Relaxed structures: PbTe3

In PbTe3, one Pb atom in 8 was replaced by Al or Bi. All runs used one cell of 32 atoms, in which the atoms and the lattice relaxed.

PbTe3 (P4/nmm), relaxed in r2SCAN (our DFT code):
{"group": "P4/nmm", "origin": 2, "cell": {"a": 4.497, "c": 13.338}, "sites": [["Pb", "2c", 0.25, 0.25, 0.6254], ["Te", "2c", 0.25, 0.25, 0.1301], ["Te", "2c", 0.25, 0.25, 0.3901], ["Te", "2c", 0.25, 0.25, 0.8729]]}

PbTe3 (P4/nmm), relaxed in HSE06 (our DFT code):
{"group": "P4/nmm", "origin": 2, "cell": {"a": 4.473, "c": 13.243}, "sites": [["Pb", "2c", 0.25, 0.25, 0.6243], ["Te", "2c", 0.25, 0.25, 0.1295], ["Te", "2c", 0.25, 0.25, 0.3892], ["Te", "2c", 0.25, 0.25, 0.8744]]}

PbTe3 (P4/nmm), relaxed in LDA (CP2K):
{"group": "P4/nmm", "origin": 2, "cell": {"a": 4.442, "c": 12.829}, "sites": [["Pb", "2c", 0.25, 0.25, 0.6237], ["Te", "2c", 0.25, 0.25, 0.1279], ["Te", "2c", 0.25, 0.25, 0.3835], ["Te", "2c", 0.25, 0.25, 0.8723]]}

Al substituting for Pb in PbTe3 (P4/nmm), 1 in 8, relaxed in r2SCAN (our DFT code):
{"group": "I4mm", "cell": {"a": 8.861, "c": 27.207}, "sites": [["Al", "2a", 0, 0, 0.0651], ["Pb", "2a", 0, 0, 0.5623], ["Pb", "4b", 0, 0.5, 0.0606], ["Pb", "8c", 0.2487, 0.2487, 0.188], ["Te", "2a", 0, 0, 0.1656], ["Te", "2a", 0, 0, 0.3056], ["Te", "2a", 0, 0, 0.4402], ["Te", "2a", 0, 0, 0.6742], ["Te", "2a", 0, 0, 0.8125], ["Te", "2a", 0, 0, 0.9598], ["Te", "4b", 0, 0.5, 0.1757], ["Te", "4b", 0, 0.5, 0.3078], ["Te", "4b", 0, 0.5, 0.4392], ["Te", "8c", 0.2359, 0.2359, 0.0712], ["Te", "8c", 0.2488, 0.2488, 0.4427], ["Te", "8c", 0.25, 0.25, 0.8102]]}

Al substituting for Pb in PbTe3 (P4/nmm), 1 in 8, relaxed in PBEsol (our DFT code):
{"group": "I4mm", "cell": {"a": 8.844, "c": 25.941}, "sites": [["Al", "2a", 0, 0, 0.0608], ["Pb", "2a", 0, 0, 0.5623], ["Pb", "4b", 0, 0.5, 0.0626], ["Pb", "8c", 0.2482, 0.2482, 0.1877], ["Te", "2a", 0, 0, 0.1655], ["Te", "2a", 0, 0, 0.3068], ["Te", "2a", 0, 0, 0.4382], ["Te", "2a", 0, 0, 0.6803], ["Te", "2a", 0, 0, 0.8147], ["Te", "2a", 0, 0, 0.9526], ["Te", "4b", 0, 0.5, 0.183], ["Te", "4b", 0, 0.5, 0.3106], ["Te", "4b", 0, 0.5, 0.4384], ["Te", "8c", 0.2374, 0.2374, 0.0663], ["Te", "8c", 0.2487, 0.2487, 0.4408], ["Te", "8c", 0.2496, 0.2496, 0.3126]]}

Al substituting for Pb in PbTe3 (P4/nmm), 1 in 8, relaxed in HSE06 (our DFT code):
{"group": "I4mm", "cell": {"a": 8.796, "c": 27.058}, "sites": [["Al", "2a", 0, 0, 0.0645], ["Pb", "2a", 0, 0, 0.5618], ["Pb", "4b", 0, 0.5, 0.0601], ["Pb", "8c", 0.2485, 0.2485, 0.1885], ["Te", "2a", 0, 0, 0.1651], ["Te", "2a", 0, 0, 0.3054], ["Te", "2a", 0, 0, 0.4396], ["Te", "2a", 0, 0, 0.6734], ["Te", "2a", 0, 0, 0.8117], ["Te", "2a", 0, 0, 0.9593], ["Te", "4b", 0, 0.5, 0.175], ["Te", "4b", 0, 0.5, 0.3076], ["Te", "4b", 0, 0.5, 0.4387], ["Te", "8c", 0.2353, 0.2353, 0.0716], ["Te", "8c", 0.2487, 0.2487, 0.4431], ["Te", "8c", 0.2499, 0.2499, 0.811]]}

Al substituting for Pb in PbTe3 (P4/nmm), 1 in 8, relaxed in LDA (CP2K):
{"group": "I4mm", "cell": {"a": 8.818, "c": 25.711}, "sites": [["Al", "2a", 0, 0, 0.9381], ["Pb", "2a", 0, 0, 0.4368], ["Pb", "4b", 0, 0.5, 0.4366], ["Pb", "8c", 0.2487, 0.2487, 0.8132], ["Te", "2a", 0, 0, 0.047], ["Te", "2a", 0, 0, 0.1854], ["Te", "2a", 0, 0, 0.3189], ["Te", "2a", 0, 0, 0.5608], ["Te", "2a", 0, 0, 0.6931], ["Te", "2a", 0, 0, 0.8323], ["Te", "4b", 0, 0.5, 0.0604], ["Te", "4b", 0, 0.5, 0.1895], ["Te", "4b", 0, 0.5, 0.3167], ["Te", "8c", 0.2393, 0.2393, 0.9336], ["Te", "8c", 0.2488, 0.2488, 0.5596], ["Te", "8c", 0.2496, 0.2496, 0.6889]]}

Bi substituting for Pb in PbTe3 (P4/nmm), 1 in 8, relaxed in r2SCAN (our DFT code):
{"group": "I4mm", "cell": {"a": 8.927, "c": 27.226}, "sites": [["Bi", "2a", 0, 0, 0.0654], ["Pb", "2a", 0, 0, 0.5597], ["Pb", "4b", 0, 0.5, 0.0606], ["Pb", "8c", 0.2482, 0.2482, 0.6898], ["Te", "2a", 0, 0, 0.178], ["Te", "2a", 0, 0, 0.3075], ["Te", "2a", 0, 0, 0.4383], ["Te", "2a", 0, 0, 0.674], ["Te", "2a", 0, 0, 0.8098], ["Te", "2a", 0, 0, 0.9429], ["Te", "4b", 0, 0.5, 0.1759], ["Te", "4b", 0, 0.5, 0.3089], ["Te", "4b", 0, 0.5, 0.4384], ["Te", "8c", 0.2475, 0.2475, 0.073], ["Te", "8c", 0.2493, 0.2493, 0.8112], ["Te", "8c", 0.2498, 0.2498, 0.4402]]}

Bi substituting for Pb in PbTe3 (P4/nmm), 1 in 8, relaxed in PBEsol (our DFT code):
{"group": "I4mm", "cell": {"a": 8.863, "c": 26.35}, "sites": [["Bi", "2a", 0, 0, 0.6858], ["Pb", "2a", 0, 0, 0.19], ["Pb", "4b", 0, 0.5, 0.1895], ["Pb", "8c", 0.2486, 0.2486, 0.0602], ["Te", "2a", 0, 0, 0.0726], ["Te", "2a", 0, 0, 0.3129], ["Te", "2a", 0, 0, 0.4416], ["Te", "2a", 0, 0, 0.5683], ["Te", "2a", 0, 0, 0.8091], ["Te", "2a", 0, 0, 0.9391], ["Te", "4b", 0, 0.5, 0.0709], ["Te", "4b", 0, 0.5, 0.3127], ["Te", "4b", 0, 0.5, 0.4405], ["Te", "8c", 0.2477, 0.2477, 0.6801], ["Te", "8c", 0.2492, 0.2492, 0.9378], ["Te", "8c", 0.2498, 0.2498, 0.3103]]}

Bi substituting for Pb in PbTe3 (P4/nmm), 1 in 8, relaxed in HSE06 (our DFT code):
{"group": "I4mm", "cell": {"a": 8.83, "c": 27.415}, "sites": [["Bi", "2a", 0, 0, 0.3155], ["Pb", "2a", 0, 0, 0.8084], ["Pb", "4b", 0, 0.5, 0.3095], ["Pb", "8c", 0.2479, 0.2479, 0.9408], ["Te", "2a", 0, 0, 0.0582], ["Te", "2a", 0, 0, 0.1931], ["Te", "2a", 0, 0, 0.4257], ["Te", "2a", 0, 0, 0.5563], ["Te", "2a", 0, 0, 0.6882], ["Te", "2a", 0, 0, 0.9215], ["Te", "4b", 0, 0.5, 0.0578], ["Te", "4b", 0, 0.5, 0.1883], ["Te", "4b", 0, 0.5, 0.4236], ["Te", "8c", 0.2477, 0.2477, 0.3254], ["Te", "8c", 0.2494, 0.2494, 0.0612], ["Te", "8c", 0.2498, 0.2498, 0.6913]]}

Bi substituting for Pb in PbTe3 (P4/nmm), 1 in 8, relaxed in LDA (CP2K):
{"group": "I4mm", "cell": {"a": 8.856, "c": 25.922}, "sites": [["Bi", "2a", 0, 0, 0.0641], ["Pb", "2a", 0, 0, 0.5625], ["Pb", "4b", 0, 0.5, 0.0623], ["Pb", "8c", 0.249, 0.249, 0.6881], ["Te", "2a", 0, 0, 0.1836], ["Te", "2a", 0, 0, 0.3094], ["Te", "2a", 0, 0, 0.4393], ["Te", "2a", 0, 0, 0.681], ["Te", "2a", 0, 0, 0.8115], ["Te", "2a", 0, 0, 0.9397], ["Te", "4b", 0, 0.5, 0.1815], ["Te", "4b", 0, 0.5, 0.3104], ["Te", "4b", 0, 0.5, 0.4387], ["Te", "8c", 0.2487, 0.2487, 0.0678], ["Te", "8c", 0.2495, 0.2495, 0.439], ["Te", "8c", 0.2497, 0.2497, 0.8108]]}
